Relaxed structures: AgCuIn

A uniaxial stress strained AgCuIn along [001]. Positive strain is tensile. The atoms and the rest of the lattice relaxed, so that the only stress is the imposed one.

AgCuIn (I4mm), unstable to distortion according to a learned potential, relaxed in r2SCAN (VASP):
{"group": "I4mm", "cell": {"a": 3.279, "c": 9.406}, "sites": [["Ag", "2a", 0, 0, 0.0133], ["Cu", "2a", 0, 0, 0.6625], ["In", "2a", 0, 0, 0.3242]]}

AgCuIn (I4mm), -0.5% uniaxial strain along [001], relaxed in r2SCAN (VASP):
{"group": "I4mm", "cell": {"a": 3.284, "c": 9.365}, "sites": [["Ag", "2a", 0, 0, 0.0132], ["Cu", "2a", 0, 0, 0.6624], ["In", "2a", 0, 0, 0.3244]]}

AgCuIn (I4mm), -0.5% uniaxial strain along [001], relaxed in PBEsol (VASP):
{"group": "I4mm", "cell": {"a": 3.326, "c": 8.932}, "sites": [["Ag", "2a", 0, 0, 0.0114], ["Cu", "2a", 0, 0, 0.6617], ["In", "2a", 0, 0, 0.3268]]}

AgCuIn (I4mm), +0.5% uniaxial strain along [001], relaxed in r2SCAN (VASP):
{"group": "I4mm", "cell": {"a": 3.272, "c": 9.459}, "sites": [["Ag", "2a", 0, 0, 0.0135], ["Cu", "2a", 0, 0, 0.6625], ["In", "2a", 0, 0, 0.324]]}

AgCuIn (I4mm), +0.5% uniaxial strain along [001], relaxed in PBEsol (VASP):
{"group": "I4mm", "cell": {"a": 3.312, "c": 9.022}, "sites": [["Ag", "2a", 0, 0, 0.012], ["Cu", "2a", 0, 0, 0.6617], ["In", "2a", 0, 0, 0.3264]]}

AgCuIn (I4mm), +1% uniaxial strain along [001], relaxed in r2SCAN (VASP):
{"group": "I4mm", "cell": {"a": 3.264, "c": 9.506}, "sites": [["Ag", "2a", 0, 0, 0.0136], ["Cu", "2a", 0, 0, 0.6626], ["In", "2a", 0, 0, 0.3238]]}

AgCuIn (I4mm), +1% uniaxial strain along [001], relaxed in PBEsol (VASP):
{"group": "I4mm", "cell": {"a": 3.304, "c": 9.067}, "sites": [["Ag", "2a", 0, 0, 0.0122], ["Cu", "2a", 0, 0, 0.6617], ["In", "2a", 0, 0, 0.3261]]}

AgCuIn (I4mm), +1% uniaxial strain along [001], other dimensions held, relaxed in r2SCAN (VASP):
{"group": "I4mm", "cell": {"a": 3.279, "c": 9.506}, "sites": [["Ag", "2a", 0, 0, 0.0137], ["Cu", "2a", 0, 0, 0.6625], ["In", "2a", 0, 0, 0.3238]]}

AgCuIn (I4mm), +1% uniaxial strain along [001], other dimensions held, relaxed in PBEsol (VASP):
{"group": "I4mm", "cell": {"a": 3.319, "c": 9.067}, "sites": [["Ag", "2a", 0, 0, 0.0123], ["Cu", "2a", 0, 0, 0.6614], ["In", "2a", 0, 0, 0.3263]]}
